Relaxed structures: Y5SbSe4

In Y5SbSe4, one Se atom in 20 (site 2 of 2) was replaced by P, Cl or Br. All runs used one cell of 50 atoms, in which the atoms and the lattice relaxed.

Y5SbSe4 (C2/m), relaxed in r2SCAN:
{"group": "C2/m", "cell": {"a": 7.188, "b": 20.63, "c": 4.145, "beta": 125.16}, "sites": [["Sb", "2d", 0, 0.5, 0.5], ["Se", "4h", 0, 0.1011, 0.5], ["Se", "4h", 0, 0.297, 0.5], ["Y", "2a", 0, 0, 0], ["Y", "4g", 0, 0.1999, 0], ["Y", "4g", 0, 0.3939, 0]]}

Y5SbSe4 (C2/m), relaxed in PBEsol:
{"group": "C2/m", "cell": {"a": 7.098, "b": 20.362, "c": 4.094, "beta": 125.18}, "sites": [["Sb", "2d", 0, 0.5, 0.5], ["Se", "4h", 0, 0.1005, 0.5], ["Se", "4h", 0, 0.2966, 0.5], ["Y", "2a", 0, 0, 0], ["Y", "4g", 0, 0.1994, 0], ["Y", "4g", 0, 0.3932, 0]]}

P substituting for Se (site 2 of 2) in Y5SbSe4 (C2/m), 1 in 20, relaxed in r2SCAN:
50
Lattice="8.2818 -5.8707 0 6.2161 2.9421 -10.3173 6.2161 2.9421 10.3173" pbc="T T T"
Se 12.396 -2.935 -8.2
Se 8.282 2.935 -8.238
Y 8.297 -0.002 -8.143
Y 12.435 0.014 -8.124
Y 14.514 -2.861 -6.205
Se 6.209 0.034 -6.132
Se 10.361 0.021 -6.122
Se 14.5 0.009 -6.135
Se 12.428 -2.946 -4.198
Se 8.293 2.9 -4.191
Y 8.285 -0.195 -4.125
Y 4.143 0.003 -4.109
Y 12.459 -0.012 -4.126
Y 16.54 0.031 -4.126
Y 10.266 -2.927 -2.261
Y 14.495 -2.894 -2.174
Y 10.359 2.945 -2.175
Se 6.212 0.022 -2.082
Se 10.359 0.019 -2.091
Se 14.5 0.009 -2.078
Y 8.291 -5.865 0.003
Sb 4.173 -2.935 -0.025
Sb 8.284 -2.933 0.015
Sb 12.394 -2.931 -0.025
Y 4.143 0.003 0.029
Y 8.277 0 0.003
Y 12.431 0.008 -0.01
Y 16.569 0.011 -0.01
Sb 8.285 2.94 0
Sb 12.433 2.95 0
Se 6.22 0.012 2.08
Se 10.387 0.012 2.117
Se 14.5 0.009 2.064
Y 10.349 -2.938 2.193
Y 14.486 -2.921 2.174
Y 10.359 2.945 2.164
Y 8.27 -0.062 4.112
Y 4.143 0.003 4.09
Se 12.422 -2.944 4.195
Y 12.549 0.002 4.216
Y 16.45 0.017 4.216
Se 8.293 2.913 4.185
Se 6.209 0.048 6.126
Se 10.355 0.022 6.119
Y 14.499 -2.729 6.192
P 14.5 0.009 6.15
Y 8.289 -0.029 8.143
Y 12.517 0.004 8.057
Se 12.425 -2.943 8.226
Se 8.29 2.926 8.235

P substituting for Se (site 2 of 2) in Y5SbSe4 (C2/m), 1 in 20, relaxed in PBEsol:
50
Lattice="8.1774 -5.7945 0 6.137 2.9029 -10.1828 6.137 2.9029 10.1828" pbc="T T T"
Se 12.239 -2.895 -8.106
Se 8.177 2.899 -8.14
Y 8.193 0.001 -8.024
Y 12.274 0.013 -8.004
Y 14.325 -2.847 -6.133
Se 6.134 0.025 -6.046
Se 10.228 0.015 -6.036
Se 14.316 0.008 -6.042
Se 12.267 -2.902 -4.149
Y 8.179 -0.16 -4.062
Y 4.09 0.002 -4.052
Y 12.29 -0.003 -4.06
Y 16.342 0.019 -4.06
Se 8.185 2.86 -4.144
Y 10.147 -2.89 -2.235
Y 14.31 -2.866 -2.165
Y 10.227 2.905 -2.165
Se 10.225 0.014 -2.052
Se 6.135 0.015 -2.044
Se 14.316 0.008 -2.043
Y 8.179 -5.789 0.006
Sb 4.12 -2.897 -0.025
Sb 8.179 -2.895 0.014
Sb 12.238 -2.893 -0.025
Y 4.09 0.002 0.024
Y 8.179 -0.001 0.006
Y 12.272 0.006 -0.008
Y 16.36 0.009 -0.008
Sb 8.179 2.901 -0.002
Sb 12.276 2.91 -0.002
Se 6.141 0.009 2.043
Se 14.316 0.008 2.032
Se 10.256 0.008 2.077
Y 10.221 -2.9 2.179
Y 14.302 -2.888 2.159
Y 10.227 2.905 2.155
Y 4.09 0.002 4.035
Se 12.267 -2.902 4.147
Y 8.17 -0.04 4.05
Y 12.37 0.004 4.138
Y 16.262 0.012 4.138
Se 8.184 2.882 4.137
Se 6.132 0.047 6.039
Se 10.228 0.015 6.034
Y 14.316 -2.727 6.121
P 14.316 0.008 6.059
Y 12.348 0.003 7.948
Y 8.185 -0.021 8.018
Se 12.27 -2.901 8.131
Se 8.183 2.892 8.139

Cl substituting for Se (site 2 of 2) in Y5SbSe4 (C2/m), 1 in 20, relaxed in r2SCAN:
50
Lattice="8.2891 -5.8682 0 6.2281 2.95 -10.3036 6.2281 2.95 10.3036" pbc="T T T"
Se 12.491 -2.925 -8.264
Se 8.307 2.966 -8.212
Y 8.292 0.014 -8.111
Y 12.439 -0.002 -8.124
Y 10.509 -2.935 -6.29
Y 6.202 2.89 -6.157
Y 10.377 2.956 -6.15
Se 6.245 -0.03 -6.103
Se 10.353 -0.015 -6.102
Se 14.522 0.022 -6.126
Se 12.422 -2.92 -4.172
Se 12.457 2.857 -4.185
Se 8.297 3.056 -4.185
Y 12.439 0.008 -4.116
Y 8.285 0.263 -4.116
Y 6.227 2.917 -2.208
Y 10.377 2.956 -2.198
Y 10.456 -2.939 -2.104
Se 6.235 -0.009 -2.097
Se 10.36 -0.009 -2.096
Se 14.522 0.022 -2.076
Sb 8.294 -2.928 -0.024
Sb 12.476 -2.923 0.025
Y 4.149 0.006 -0.041
Y 8.302 0.017 -0.006
Y 12.445 0.016 0.015
Y 16.598 0.028 0.015
Sb 8.306 2.96 -0.001
Sb 12.449 2.953 -0.001
Sb 16.567 2.968 0.025
Y 12.452 5.895 -0.006
Se 10.325 0.019 2.039
Se 6.219 -0.003 2.091
Se 14.522 0.022 2.131
Y 10.377 -2.904 2.18
Y 6.235 2.948 2.193
Y 10.377 2.956 2.217
Y 12.306 0.029 4.014
Y 8.325 0.073 4.147
Se 12.463 -2.891 4.201
Se 8.281 2.993 4.201
Se 10.394 0.015 6.132
Cl 14.522 0.022 6.084
Y 10.377 -2.913 6.188
Y 6.242 2.7 6.187
Y 10.377 2.956 6.176
Y 8.299 0.045 8.096
Se 12.456 -2.896 8.207
Y 12.359 0.033 8.199
Se 8.291 2.972 8.207

Cl substituting for Se (site 2 of 2) in Y5SbSe4 (C2/m), 1 in 20, relaxed in PBEsol:
50
Lattice="8.1859 -5.7933 0 6.1492 2.9104 -10.1659 6.1492 2.9104 10.1659" pbc="T T T"
Se 12.322 -2.89 -8.154
Y 8.191 0.01 -7.988
Y 12.284 -0.002 -7.998
Y 10.349 -2.888 -6.192
Y 6.13 2.867 -6.097
Y 10.246 2.916 -6.09
Se 6.163 -0.026 -6.012
Se 10.228 -0.006 -6.018
Se 14.339 0.019 -6.034
Se 12.279 -2.891 -4.128
Y 4.097 0.006 -4.054
Y 12.281 -0.004 -4.052
Se 12.3 2.833 -4.137
Se 8.193 2.999 -4.137
Y 8.19 0.217 -4.049
Y 6.15 2.886 -2.184
Y 10.246 2.916 -2.179
Y 10.309 -2.898 -2.116
Se 6.157 -0.005 -2.057
Se 10.236 -0.003 -2.051
Se 14.339 0.019 -2.04
Sb 8.19 -2.891 -0.022
Sb 12.31 -2.887 0.017
Y 4.097 0.006 -0.035
Y 8.197 0.016 -0.006
Y 12.291 0.013 0.014
Y 16.387 0.025 0.014
Sb 8.201 2.919 0.002
Sb 12.291 2.913 0.002
Sb 16.368 2.926 0.017
Y 12.296 5.816 -0.006
Se 2.053 0.012 2.047
Se 6.141 -0.001 2.047
Se 10.207 0.019 2.012
Se 14.339 0.019 2.084
Y 10.245 -2.869 2.168
Y 6.152 2.912 2.178
Y 10.246 2.916 2.198
Y 12.18 0.016 3.974
Se 12.301 -2.866 4.148
Y 8.213 0.055 4.069
Se 8.18 2.947 4.154
Se 10.25 0.019 6.038
Cl 14.339 0.019 5.999
Y 10.248 -2.868 6.114
Y 6.153 2.704 6.117
Y 8.193 0.035 7.982
Se 12.293 -2.868 8.115
Y 12.22 0.026 8.05
Se 8.186 2.927 8.109

Br substituting for Se (site 2 of 2) in Y5SbSe4 (C2/m), 1 in 20, relaxed in r2SCAN:
50
Lattice="8.3021 -5.8759 0 6.2357 2.9509 -10.3233 6.2357 2.9509 10.3233" pbc="T T T"
Se 12.531 -2.932 -8.303
Se 8.319 2.967 -8.226
Y 8.291 0.013 -8.116
Y 12.458 -0.006 -8.14
Y 10.566 -2.939 -6.337
Y 6.209 2.896 -6.17
Y 10.39 2.956 -6.16
Se 6.248 -0.032 -6.111
Se 10.367 -0.018 -6.113
Se 14.542 0.018 -6.138
Se 12.44 -2.929 -4.179
Se 12.473 2.839 -4.193
Se 8.308 3.073 -4.193
Y 12.457 -0.002 -4.124
Y 8.294 0.287 -4.122
Y 6.236 2.92 -2.211
Y 10.39 2.956 -2.202
Y 10.504 -2.944 -2.072
Se 6.238 -0.01 -2.102
Se 10.373 -0.012 -2.102
Se 14.542 0.018 -2.08
Sb 8.306 -2.933 -0.024
Sb 12.515 -2.93 0.046
Y 4.155 0.005 -0.039
Y 8.305 0.015 -0.013
Y 12.459 0.012 0.011
Y 16.624 0.024 0.011
Sb 8.315 2.961 -0.002
Sb 12.465 2.951 -0.002
Sb 16.568 2.966 0.046
Se 10.316 0.017 2.02
Se 6.226 -0.006 2.098
Se 14.542 0.018 2.137
Y 10.389 -2.908 2.183
Y 6.254 2.948 2.207
Y 10.39 2.956 2.215
Y 12.281 0.024 3.986
Se 12.481 -2.897 4.21
Y 8.336 0.066 4.154
Se 8.297 2.993 4.212
Se 10.408 0.014 6.144
Br 14.542 0.018 6.089
Y 10.391 -2.912 6.199
Y 6.251 2.674 6.202
Y 10.39 2.956 6.187
Y 8.309 0.041 8.112
Se 12.474 -2.903 8.222
Se 8.307 2.971 8.221
Y 12.343 0.029 8.252
Y 6.241 2.946 10.31

Br substituting for Se (site 2 of 2) in Y5SbSe4 (C2/m), 1 in 20, relaxed in PBEsol:
50
Lattice="8.1984 -5.8 0 6.1575 2.9123 -10.1839 6.1575 2.9123 10.1839" pbc="T T T"
Se 12.368 -2.895 -8.195
Y 8.188 0.012 -7.989
Y 12.303 -0.005 -8.016
Y 10.414 -2.894 -6.245
Y 6.139 2.87 -6.106
Y 10.26 2.917 -6.098
Se 6.166 -0.028 -6.017
Se 10.242 -0.011 -6.025
Se 14.359 0.017 -6.048
Se 12.296 -2.897 -4.135
Y 4.103 0.005 -4.061
Y 12.303 -0.012 -4.058
Y 8.199 0.254 -4.054
Se 12.316 2.811 -4.145
Se 8.204 3.024 -4.145
Y 6.16 2.89 -2.188
Y 10.26 2.917 -2.182
Y 10.364 -2.905 -2.075
Se 6.16 -0.005 -2.063
Se 10.249 -0.007 -2.058
Se 14.359 0.017 -2.041
Sb 8.202 -2.895 -0.024
Sb 12.355 -2.892 0.041
Y 4.103 0.005 -0.036
Y 8.196 0.015 -0.016
Y 12.306 0.012 0.011
Y 16.413 0.022 0.011
Sb 8.212 2.922 0.002
Sb 12.309 2.913 0.002
Sb 16.364 2.926 0.041
Se 10.193 0.018 1.989
Se 2.058 0.014 2.054
Se 6.148 -0.004 2.054
Se 14.359 0.017 2.093
Y 10.259 -2.873 2.168
Y 6.175 2.91 2.195
Y 10.26 2.917 2.197
Y 12.147 0.016 3.939
Y 8.224 0.052 4.077
Se 12.319 -2.867 4.158
Se 8.197 2.95 4.167
Se 10.265 0.02 6.049
Br 14.359 0.017 5.998
Y 10.259 -2.866 6.125
Y 6.164 2.668 6.13
Y 8.203 0.032 7.995
Se 12.312 -2.871 8.126
Y 12.198 0.027 8.109
Se 8.203 2.927 8.12
Y 6.167 2.907 10.167
